Crystal record: PdCdIn8 (C222)

This crystal was built from NiCdIn8 (C2; itself made from AuSn4 by substitution) by replacing Ni by Pd.

PBEsol: plane-wave DFT (VASP), gave the structure
SevenNet-l3i5: machine-learned potential, relaxed for itself

Computing times, on virtual CPUs of a shared server
Method | k-points | One run
PBEsol (VASP) | 6×6×5 | 1.8 min on 4 CPUs
SevenNet-l3i5 | n/a | under 1 s on 1 CPU
One run is the wall time to compute the 10-atom cell from scratch, at fixed geometry with those k-points, plus any analysis of its bands, orbitals and charges, which differs between methods.

The density of states is a broadened average over interpolated bands, and can be 20% or more from the value at the Fermi level itself.

The crystal is orthorhombic (C222). Its primitive cell in extended XYZ format, in Å:
10
Lattice="3.3745 -5.6236 -0.0001 3.3745 5.6236 -0.0001 0.0002 0 6.4624" pbc="T T T"
Pd 3.374 5.533 0
Cd 3.375 -0.09 3.231
In 4.57 1.318 5.501
In 2.18 1.318 0.961
In 0.937 1.451 4.395
In 5.812 1.451 2.067
In 2.438 3.992 4.395
In 4.311 3.992 2.067
In 2.18 -1.499 5.501
In 4.569 -1.499 0.961

At 0 K, SevenNet-l3i5 finds almost no stiffness against one strain.

Property | Method and value
Formation energy (eV/atom) | PBEsol gives −0.079, SevenNet-l3i5 gives −0.126
Volume per atom (Å³) | PBEsol gives 24.53, SevenNet-l3i5 gives 26.02
Density of states at E_F (states/eV per atom) | PBEsol gives 0.44

It has no band gap in PBEsol.